Computed properties of AgCoSe2 (I-42d)

AgCoSe2 was built from AgFeS2 (I-42d) by replacing S by Se, then replacing Fe by Co.

The geometry is from r2SCAN (our DFT code, 500 eV cutoff) under symmetry constraints. Values from the hybrid HSE06 (our DFT code), PBEsol (VASP) and the machine-learned potential MACE-MPA-0 follow a separate relaxation.

Computing times, on virtual CPUs of a shared AMD EPYC server
Method | k-points | One run
r2SCAN (our DFT code) | 9×9×9 | 3.6 min on 2 CPUs
r2SCAN (VASP) | 9×9×9 | not given
PBEsol (VASP) | 9×9×9 | not given
r2SCAN (our DFT code, second run) | 9×9×9 | 1.7 min on 2 CPUs
HSE06 (our DFT code) | 9×9×9 | 5.6 min on 16 CPUs
HSEsol (our DFT code) | 9×9×9 | 5.8 min on 16 CPUs
MACE-MPA-0 | n/a | under 1 s on 1 CPU
PBEsol+DMFT (w2dynamics) | 6×6×6 | not given
One run is the wall time to compute the 8-atom cell from scratch, at fixed geometry with those k-points, plus any analysis of its bands, orbitals and charges, which differs between methods. DMFT's k-points and times are for primitive cells, which can have fewer atoms, and one run covers its bands and all the iterations of its loop.

r2SCAN tends to overstate a metal's moments. HSE06 tends to make a metal's bands too wide and its moments too large, so a GGA is often nearer to measurement. The density of states is a broadened average over interpolated bands, and can be 20% or more from the value at the Fermi level itself. Bulk AgCoSe2 was computed with one antiparallel order, which can lower its symmetry. At its relaxed geometry under PBEsol, the parallel order ends about 35 meV per magnetic atom higher, and no other order was tried. That test may not hold for r2SCAN, which finds much larger moments.

The crystal is tetragonal (I-42d). Its primitive cell in POSCAR format:
AgCoSe2
1.0
-2.9205 2.9205 5.3652
2.9205 -2.9205 5.3652
2.9205 2.9205 -5.3652
Se Co Ag
4 2 2
Direct
0.5812 0.625 0.4562
0.375 0.8312 0.9562
0.1688 0.125 0.5438
0.875 0.4188 0.0438
0.25 0.75 0.5
0.5 0.5 0
0.75 0.25 0.5
0 0 0

At 0 K, MACE-MPA-0 finds no imaginary vibration in a supercell of 64 atoms.

Property | r2SCAN | HSE06 | PBEsol | MACE-MPA-0
Formation energy (eV/atom) | −0.165 | n/a | −0.039 | −0.095
Spin moment per atom (μB) | 0.00 | 0.25 | 0.00 | n/a
Volume per atom (Å³) | 22.88 | n/a | 21.29 | 22.80
Bulk modulus (GPa) | n/a | n/a | n/a | 53
Density of states at E_F (states/eV per atom) | 0.84 | 0.31 | 0.92 | n/a

It has no band gap in r2SCAN, and the states at the Fermi level are mainly Se p and Co d. It has none in HSE06 or HSEsol either. Local-orbital PBEsol in the program SIESTA disagrees on the formation energy, giving 0.110 eV/atom. Dynamical mean-field theory (PBEsol+DMFT in w2dynamics; U = 7.3 eV and J = 0.88 eV on Co d; a static U of 3 eV on Se p) describes the paramagnet at 600 K. Such results depend on U and J, and some true Mott insulators stay metals. The paramagnet is a bad metal, in which d electrons of Co scatter too strongly to form quasiparticles, so it has no mass enhancement. It has unscreened d moments of up to 2.8 μB.